TiNbCo2Cu (Pmc21)

TiNbCo2Cu was derived from Ti2Co2Cu (P4/mbm) by replacing 50% of the Ti by Nb in an ordered pattern.

We optimised the atoms and lattice with plane-wave r2SCAN, keeping the symmetry. For comparison we relaxed it with the hybrid HSE06 and PBEsol.

Computing times, on virtual CPUs of a shared AMD EPYC server
Method | k-points | One run
r2SCAN | 5×5×12 | 2.1 min on 1 CPU
PBEsol | 5×5×12 | 88 s on 1 CPU
r2SCAN (second run) | 5×5×12 | 90 s on 1 CPU
HSE06 | 5×5×11 | 98 s on 8 CPUs
HSEsol | 5×5×11 | 91 s on 8 CPUs
One run is the wall time to compute the 10-atom cell from scratch, at fixed geometry with those k-points, plus any analysis of its bands, orbitals and charges, which differs between methods.

The properties listed below are for a state with no moment on Co. HSE06 tends to make a metal's bands too wide and its moments too large, so a GGA is often nearer to measurement. The density of states is a broadened average over interpolated bands, and can be 20% or more from the value at the Fermi level itself.

The crystal is orthorhombic (Pmc21). Its primitive cell in POSCAR format:
TiNbCo2Cu
1.0
6.7508 0 0
0 6.7873 0
0 0 2.9306
Nb Ti Co Cu
2 2 4 2
Direct
0.1648 0.6695 0
0.3352 0.1695 0
0.8266 0.3335 0
0.6734 0.8335 0
0.3713 0.8642 0.5
0.6381 0.1328 0.5
0.1287 0.3642 0.5
0.8619 0.6328 0.5
0.0006 0.0001 0.5
0.4994 0.5001 0.5

At 0 K, PBEsol finds no imaginary vibration at the zone centre.

Property | Method and value
Formation energy (eV/atom) | r2SCAN gives −0.054, HSE06 gives 0.086, PBEsol gives −0.157
Volume per atom (Å³) | r2SCAN gives 13.43, HSE06 gives 13.39, PBEsol gives 13.20
Bulk modulus (GPa) | r2SCAN gives 186, PBEsol gives 191
Density of states within 0.4 eV of E_F (states/eV per atom) | r2SCAN gives 0.78, HSE06 gives 0.50, PBEsol gives 0.86
Shear modulus (GPa) | r2SCAN gives 68, PBEsol gives 66
Debye temperature from elasticity (K) | r2SCAN gives 411, PBEsol gives 405

It has no band gap in r2SCAN, and the states at the Fermi level are mainly Co d and Ti d. It has none in HSE06 or HSEsol either.